Relaxed structures: Ge5Si7

The amount of Al in Ge5Si7 was varied, by putting it in place of one Ge atom (site 5 of 5) in cells of 48 and 12 atoms. In each cell the atoms and the lattice relaxed.

Ge5Si7 (P3m1), relaxed in PBEsol (GPAW):
{"group": "P3m1", "cell": {"a": 3.898, "c": 19.33}, "sites": [["Ge", "1b", "1/3", "2/3", 0.0203], ["Ge", "1b", "1/3", "2/3", 0.4821], ["Ge", "1c", "2/3", "1/3", 0.1871], ["Ge", "1c", "2/3", "1/3", 0.315], ["Ge", "1c", "2/3", "1/3", 0.9746], ["Si", "1b", "1/3", "2/3", 0.1451], ["Si", "1b", "1/3", "2/3", 0.357], ["Si", "1b", "1/3", "2/3", 0.6872], ["Si", "1b", "1/3", "2/3", 0.81], ["Si", "1c", "2/3", "1/3", 0.5248], ["Si", "1c", "2/3", "1/3", 0.6473], ["Si", "1c", "2/3", "1/3", 0.8496]]}

Ge5Si7 (P3m1), relaxed in r2SCAN (GPAW):
{"group": "P3m1", "cell": {"a": 3.9, "c": 19.353}, "sites": [["Ge", "1b", "1/3", "2/3", 0.0204], ["Ge", "1b", "1/3", "2/3", 0.4817], ["Ge", "1c", "2/3", "1/3", 0.1871], ["Ge", "1c", "2/3", "1/3", 0.3147], ["Ge", "1c", "2/3", "1/3", 0.975], ["Si", "1b", "1/3", "2/3", 0.1451], ["Si", "1b", "1/3", "2/3", 0.3568], ["Si", "1b", "1/3", "2/3", 0.6873], ["Si", "1b", "1/3", "2/3", 0.8102], ["Si", "1c", "2/3", "1/3", 0.5245], ["Si", "1c", "2/3", "1/3", 0.647], ["Si", "1c", "2/3", "1/3", 0.8501]]}

Al substituting for Ge (site 5 of 5) in Ge5Si7 (P3m1), 5% Al, spin-polarized, relaxed in PBEsol (GPAW):
{"group": "P3m1", "cell": {"a": 7.791, "c": 19.388}, "sites": [["Al", "1a", 0, 0, 0.971], ["Ge", "1a", 0, 0, 0.1873], ["Ge", "1a", 0, 0, 0.3147], ["Ge", "1b", "1/3", "2/3", 0.0198], ["Ge", "1b", "1/3", "2/3", 0.482], ["Ge", "3d", 0.0003, 0.5002, 0.3155], ["Ge", "3d", 0.001, 0.5005, 0.1883], ["Ge", "3d", 0.3302, 0.1651, 0.0223], ["Ge", "3d", 0.333, 0.1665, 0.4821], ["Ge", "3d", 0.502, 0.004, 0.9748], ["Si", "1a", 0, 0, 0.5253], ["Si", "1a", 0, 0, 0.6475], ["Si", "1a", 0, 0, 0.8464], ["Si", "1b", "1/3", "2/3", 0.1446], ["Si", "1b", "1/3", "2/3", 0.3577], ["Si", "1b", "1/3", "2/3", 0.6876], ["Si", "1b", "1/3", "2/3", 0.8105], ["Si", "3d", 0.0003, 0.5002, 0.5246], ["Si", "3d", 0.0007, 0.5003, 0.6466], ["Si", "3d", 0.3329, 0.1665, 0.3575], ["Si", "3d", 0.3336, 0.1668, 0.8085], ["Si", "3d", 0.335, 0.1675, 0.6864], ["Si", "3d", 0.3356, 0.1678, 0.1456], ["Si", "3d", 0.5006, 0.0012, 0.8497]]}

Al substituting for Ge (site 5 of 5) in Ge5Si7 (P3m1), 20% Al, relaxed in PBEsol (GPAW):
12
Lattice="3.8711 0 0 -1.9355 3.3525 0 0 0 19.7068" pbc="T T T"
Ge 0 2.235 0.56
Si 0 2.235 2.931
Ge 1.936 1.117 3.783
Ge 1.936 1.117 6.247
Si 0 2.235 7.083
Ge 0 2.235 9.491
Si 1.936 1.117 10.341
Si 1.936 1.117 12.701
Si 0 2.235 13.49
Si 0 2.235 15.859
Si 1.936 1.117 16.65
Al 1.936 1.117 19.104

Al substituting for Ge (site 5 of 5) in Ge5Si7 (P3m1), 20% Al, relaxed in r2SCAN (GPAW):
12
Lattice="3.8781 0 0 -1.9391 3.3585 0 0 0 19.7003" pbc="T T T"
Ge 0 2.239 0.56
Si 0 2.239 2.929
Ge 1.939 1.12 3.776
Ge 1.939 1.12 6.241
Si 0 2.239 7.072
Ge 0 2.239 9.482
Si 1.939 1.12 10.329
Si 1.939 1.12 12.694
Si 0 2.239 13.487
Si 0 2.239 15.861
Si 1.939 1.12 16.657
Al 1.939 1.12 19.114
